Relaxed structures: Sr2SnO4

Biaxial strain was applied to Sr2SnO4 in the (001) plane. Positive strain is tensile. The atoms and the rest of the lattice relaxed, so that the only stress is the imposed one.

Sr2SnO4 (P42/ncm), relaxed in r2SCAN (VASP):
{"group": "P4_2/ncm", "origin": 2, "cell": {"a": 5.781, "c": 12.536}, "sites": [["O", "4a", 0.25, 0.75, 0], ["O", "4e", 0.25, 0.25, 0.0246], ["O", "8i", 0.0361, 0.0361, 0.8372], ["Sn", "4d", 0, 0, 0], ["Sr", "8i", 0.0114, 0.0114, 0.3532]]}

Sr2SnO4 (P42/ncm), +1.2% biaxial strain in the (001) plane, relaxed in r2SCAN (VASP):
{"group": "P4_2/ncm", "origin": 2, "cell": {"a": 5.85, "c": 12.416}, "sites": [["O", "4a", 0.25, 0.75, 0], ["O", "4e", 0.25, 0.25, 0.0265], ["O", "8i", 0.0399, 0.0399, 0.837], ["Sn", "4d", 0, 0, 0], ["Sr", "8i", 0.0139, 0.0139, 0.3539]]}

Sr2SnO4 (P42/ncm), +1.2% biaxial strain in the (001) plane, relaxed in PBEsol (VASP):
{"group": "P4_2/ncm", "origin": 2, "cell": {"a": 5.866, "c": 12.262}, "sites": [["O", "4a", 0.25, 0.75, 0], ["O", "4e", 0.25, 0.25, 0.0314], ["O", "8i", 0.0464, 0.0464, 0.836], ["Sn", "4d", 0, 0, 0], ["Sr", "8i", 0.0168, 0.0168, 0.3542]]}

Sr2SnO4 (P42/ncm), +2.4% biaxial strain in the (001) plane, relaxed in r2SCAN (VASP):
{"group": "P4_2/ncm", "origin": 2, "cell": {"a": 5.919, "c": 12.296}, "sites": [["O", "4a", 0.25, 0.75, 0], ["O", "4e", 0.25, 0.25, 0.0287], ["O", "8i", 0.0441, 0.0441, 0.8368], ["Sn", "4d", 0, 0, 0], ["Sr", "8i", 0.0164, 0.0164, 0.3546]]}

Sr2SnO4 (P42/ncm), +2.4% biaxial strain in the (001) plane, relaxed in PBEsol (VASP):
{"group": "P4_2/ncm", "origin": 2, "cell": {"a": 5.935, "c": 12.146}, "sites": [["O", "4a", 0.25, 0.75, 0], ["O", "4e", 0.25, 0.25, 0.0329], ["O", "8i", 0.0496, 0.0496, 0.8357], ["Sn", "4d", 0, 0, 0], ["Sr", "8i", 0.0192, 0.0192, 0.3549]]}

Sr2SnO4 (P42/ncm), +3.6% biaxial strain in the (001) plane, relaxed in r2SCAN (VASP):
{"group": "P4_2/ncm", "origin": 2, "cell": {"a": 5.989, "c": 12.179}, "sites": [["O", "4a", 0.25, 0.75, 0], ["O", "4e", 0.25, 0.25, 0.0303], ["O", "8i", 0.0473, 0.0473, 0.8365], ["Sn", "4d", 0, 0, 0], ["Sr", "8i", 0.019, 0.019, 0.3553]]}

Sr2SnO4 (P42/ncm), +3.6% biaxial strain in the (001) plane, relaxed in PBEsol (VASP):
{"group": "P4_2/ncm", "origin": 2, "cell": {"a": 6.005, "c": 12.029}, "sites": [["O", "4a", 0.25, 0.75, 0], ["O", "4e", 0.25, 0.25, 0.0343], ["O", "8i", 0.0526, 0.0526, 0.8354], ["Sn", "4d", 0, 0, 0], ["Sr", "8i", 0.0217, 0.0217, 0.3556]]}

Sr2SnO4 (P42/ncm), +3.6% biaxial strain in the (001) plane, other dimensions held, relaxed in r2SCAN (VASP):
{"group": "P4_2/ncm", "origin": 2, "cell": {"a": 5.989, "c": 12.537}, "sites": [["O", "4a", 0.25, 0.75, 0], ["O", "4e", 0.25, 0.25, 0.0279], ["O", "8i", 0.0438, 0.0438, 0.8384], ["Sn", "4d", 0, 0, 0], ["Sr", "8i", 0.0174, 0.0174, 0.3547]]}

Sr2SnO4 (P42/ncm), +3.6% biaxial strain in the (001) plane, other dimensions held, relaxed in PBEsol (VASP):
{"group": "P4_2/ncm", "origin": 2, "cell": {"a": 6.005, "c": 12.384}, "sites": [["O", "4a", 0.25, 0.75, 0], ["O", "4e", 0.25, 0.25, 0.0319], ["O", "8i", 0.0491, 0.0491, 0.8373], ["Sn", "4d", 0, 0, 0], ["Sr", "8i", 0.0202, 0.0202, 0.3549]]}
